Crystal record: Ni3Pb2 (R-3m)

This crystal was modelled from Co3Pb2 (R-3m; itself made from Fe3Sn2 by substitution) by replacing Co by Ni.

Method
Structure relaxed by PBEsol in the program VASP. Relaxed separately: the machine-learned potential PET-OMat-S.

Computing times, on virtual CPUs of a shared Intel Xeon server
Method | k-points | One run
PBEsol (VASP) | 7×7×7 | 2.2 min on 2 CPUs
MS2 (VASP) | 7×7×7 | 4.4 min on 4 CPUs
PET-OMat-S | n/a | under 1 s on 1 CPU
One run is the wall time to compute the 10-atom cell from scratch, at fixed geometry with those k-points, plus any analysis of its bands, orbitals and charges, which differs between methods.

The properties listed below are for a state with no moment on Ni. The density of states is a broadened average over interpolated bands, and can be 20% or more from the value at the Fermi level itself.

Structure
Trigonal, R-3m (No. 166, hexagonal axes), with a = 5.355 Å, c = 19.662 Å
Ni 18h (0.0164, 0.5082, 0.1121)
Pb 6c (0, 0, 0.1095), 6c (0, 0, 0.3292)

Properties
Formation energy (eV/atom): PBEsol gives 0.069, PET-OMat-S gives 0.110
Volume per atom (Å³): PBEsol gives 16.27, PET-OMat-S gives 17.06
Bulk modulus (GPa): PET-OMat-S gives 94
Density of states at E_F (states/eV per atom): PBEsol gives 0.71

It has no band gap in PBEsol, and the states at the Fermi level are mainly Ni d. The force field EAM disagrees on the volume per atom, giving 18.62 Å³.

Stability
At 0 K, PET-OMat-S finds no imaginary vibration in a supercell of 80 atoms. In PBEsol it is unstable against its elements.